Tetragonal CoPtNiGa from first principles

This crystal was derived from Pt2NiGa (I4/mmm) by making a 1 + 1 superlattice of Pt and Au (001) planes, then replacing Au by Co.

Structure relaxed by PBEsol in our DFT code. Also run on that structure: r2SCAN (GPAW). Relaxed separately: the hybrid HSE06 (our DFT code) and the machine-learned potential MACE-MPA-0.

Computing times, on virtual CPUs of a shared AMD EPYC server
Method | k-points | One run
PBEsol (our DFT code) | 9×9×5 | 90 s on 1 CPU
r2SCAN (GPAW) | 9×9×5 | not given
mBEEF (VASP) | 9×9×5 | not given
HISS (our DFT code) | 7×7×4 | 95 s on 8 CPUs
HSE06 (our DFT code) | 7×7×4 | 82 s on 8 CPUs
MACE-MPA-0 | n/a | under 1 s on 1 CPU
One run is the wall time to compute the 8-atom cell from scratch, at fixed geometry with those k-points, plus any analysis of its bands, orbitals and charges, which differs between methods.

HSE06 tends to make a metal's bands too wide and its moments too large, so a GGA is often nearer to measurement. The density of states is a broadened average over interpolated bands, and can be 20% or more from the value at the Fermi level itself. Bulk CoPtNiGa was computed with parallel spins. At its relaxed geometry under PBEsol, the lower of two antiparallel starts ends within 15 meV per magnetic atom, so the true order is left open.

The crystal is tetragonal (P4/nmm). Its primitive cell in extended XYZ format, in Å:
8
Lattice="0 -3.817 0 -3.817 0 0 0 0 -6.7736" pbc="T T T"
Ni 0 0 -6.627
Ni -1.908 -1.908 -3.534
Ga -1.908 -1.908 -6.649
Ga 0 0 -3.512
Co 0 -1.908 -5.08
Co -1.908 0 -5.08
Pt -1.908 0 -1.693
Pt 0 -1.908 -1.693

Property | Method and value
Formation energy (eV/atom) | PBEsol gives −0.261, MACE-MPA-0 gives −0.253
Spin moment per atom (μB) | PBEsol gives 0.43, HSE06 gives 0.58, r2SCAN gives 0.56
Volume per atom (Å³) | PBEsol gives 12.34, MACE-MPA-0 gives 12.99
Bulk modulus (GPa) | MACE-MPA-0 gives 183
Density of states at E_F (states/eV per atom) | PBEsol gives 0.95, HSE06 gives 0.19, r2SCAN gives 0.69
Highest phonon at Γ (cm⁻¹) | PBEsol gives 261, MACE-MPA-0 gives 217

It has no band gap in PBEsol, and the states at the Fermi level are mainly Co d and Ni d. It has none in HISS or HSE06 either.

At 0 K, PBEsol finds no imaginary vibration at the zone centre.